Relaxed structures: HgZnSe2

In HgZnSe2, every Se atom was replaced by S or Te. Each began in the structure of HgZnSe2, and the atoms and the lattice relaxed within its symmetry.

HgZnS2 (P3m1), held on the lattice of HgZnSe2, relaxed in PBEsol (VASP):
{"group": "P3m1", "cell": {"a": 4.145, "c": 6.877}, "sites": [["Hg", "1c", "2/3", "1/3", 0.5054], ["S", "1b", "1/3", "2/3", 0.3527], ["S", "1c", "2/3", "1/3", 0.8907], ["Zn", "1b", "1/3", "2/3", 0.0012]]}
